Ti3Cu2NiGaAl2 (Amm2)

Ti3Cu2NiGaAl2 was modelled from Ti3Rh2NiGaAl2 (Amm2) by replacing Rh by Cu.

r2SCAN: meta-GGA DFT, gave the structure
HSE06: hybrid DFT, relaxed for itself
PBEsol: plane-wave DFT, relaxed for itself

Computing times, on virtual CPUs of a shared AMD EPYC server
Method | k-points | One run
r2SCAN | 12×6×6 | 1.8 min on 1 CPU
PBEsol | 12×6×6 | 72 s on 1 CPU
r2SCAN+rVV10 | 12×6×6 | 64 s on 1 CPU
HSE06 | 11×6×6 | 78 s on 8 CPUs
HSE12s | 11×6×6 | 84 s on 8 CPUs
One run is the wall time to compute the 9-atom cell from scratch, at fixed geometry with those k-points, plus any analysis of its bands, orbitals and charges, which differs between methods.

The properties listed below are for a state with no moment on Ni. HSE06 tends to make a metal's bands too wide and its moments too large, so a GGA is often nearer to measurement. The density of states is a broadened average over interpolated bands, and can be 20% or more from the value at the Fermi level itself.

The crystal is orthorhombic (Amm2). Its primitive cell in extended XYZ format, in Å:
9
Lattice="3.116 0 0 0 5.9352 3.4474 0 -5.9352 3.4474" pbc="T T T"
Al 1.558 1.561 5.128
Al 1.558 -1.561 5.128
Ti 0 0 0.007
Ti 0 2.287 2.848
Ti 0 -2.287 2.848
Ni 0 0 4.167
Ga 1.558 0 2.314
Cu 1.558 -3.931 4.186
Cu 1.558 3.931 4.186

At 0 K, PBEsol finds no imaginary vibration at the zone centre, though the machine-learned potential SevenNet-0 finds it unstable, with imaginary vibration in a supercell of 36 atoms (down to 68i cm⁻¹).

Formation energy (eV/atom): r2SCAN gives −0.431, HSE06 gives −0.411, PBEsol gives −0.419
Volume per atom (Å³): r2SCAN gives 14.17, HSE06 gives 14.20, PBEsol gives 13.98
Bulk modulus (GPa): PBEsol gives 144
Density of states at E_F (states/eV per atom): r2SCAN gives 0.57, HSE06 gives 0.40, PBEsol gives 0.65
Shear modulus (GPa): PBEsol gives 69
Debye temperature from elasticity (K): PBEsol gives 468

It has no band gap in r2SCAN, and the states at the Fermi level are mainly Ti d. It has none in HSE06 or HSE12s either. The machine-learned potential SevenNet-0 disagrees on the shear modulus, giving 29 GPa.